Relaxed structures: LiTaO3

The crystal structure of LiTaO3 was changed from Pnma to R3c, Cmcm or P4/mbm. The composition was held, and the atoms and the lattice relaxed within each structure's symmetry.

LiTaO3 (Pnma), unstable to distortion according to a learned potential, relaxed in PBE (VASP):
{"group": "Pnma", "cell": {"a": 5.115, "b": 8.851, "c": 4.742}, "sites": [["Li", "4b", 0, 0, 0.5], ["O", "4c", 0.1237, 0.75, 0.6987], ["O", "8d", 0.2099, 0.606, 0.2124], ["Ta", "4c", 0.0473, 0.25, 0.9411]]}

LiTaO3 (Cmcm), relaxed in PBE (VASP):
{"group": "Cmcm", "cell": {"a": 6.673, "b": 7.61, "c": 5.68}, "sites": [["Li", "4b", 0, 0.5, 0], ["O", "4c", 0, 0.3156, 0.75], ["O", "8e", 0.1894, 0, 0], ["Ta", "4c", 0, 0.0785, 0.75]]}
